Computed properties of In2Sb4N3P3 (P3m1)

In2Sb4N3P3 was derived from Ga2Al4N3P3 (P3m1; itself made from AlN by substitution) by replacing Al by Sb, then replacing Ga by In.

rVV10: plane-wave DFT (our DFT code), gave the structure
HSE06: hybrid DFT (our DFT code), at the rVV10 geometry

Computing times, on virtual CPUs of a shared AMD EPYC server
Method | k-points | One run
rVV10 (our DFT code) | 10×10×2 | 61 s on 1 CPU
r2SCAN+rVV10 (VASP) | 10×10×2 | not given
TASK (VASP) | 10×10×2 | not given
HSE06 (our DFT code) | 10×10×2 | 1.8 min on 8 CPUs
One run is the wall time to compute the 12-atom cell from scratch, at fixed geometry with those k-points, plus any analysis of its bands, orbitals and charges, which differs between methods.

A machine-learned potential finds that this structure, once disturbed, distorts and gains at least 96 meV per atom. The formation energy's elemental references include orthorhombic P. HSE06 tends to make a metal's bands too wide and its moments too large, so a GGA is often nearer to measurement. The density of states is a broadened average over interpolated bands, and can be 20% or more from the value at the Fermi level itself. The geometry comes from the rVV10 functional, which tends to make lattice constants too large, by up to about 3%.

data_In2Sb4N3P3
_symmetry_space_group_name_H-M 'P3m1'
_symmetry_Int_Tables_number 156
_cell_length_a 3.837
_cell_length_b 3.837
_cell_length_c 21.783
_cell_angle_alpha 90
_cell_angle_beta 90
_cell_angle_gamma 120
loop_
_atom_site_label
_atom_site_fract_x
_atom_site_fract_y
_atom_site_fract_z
N1 0.6667 0.3333 0.3918
N2 0.6667 0.3333 0.6
N3 0.3333 0.6667 0.4998
Sb1 0.6667 0.3333 0.2099
Sb2 0.3333 0.6667 0.3605
Sb3 0.6667 0.3333 0.4988
Sb4 0.3333 0.6667 0.9806
P1 0.3333 0.6667 0.1445
P2 0.6667 0.3333 0.9152
P3 0.3333 0.6667 0.7433
In1 0.3333 0.6667 0.6223
In2 0.6667 0.3333 0.7933

Method | Formation energy (eV/atom) | Volume per atom (Å³) | Density of states within 0.4 eV of E_F (states/eV per atom)
rVV10 | 0.343 | 23.15 | 0.37
HSE06 | n/a | n/a | 0.31

It has no band gap in rVV10. It has none in HSE06 either.

In rVV10 it is unstable against its elements.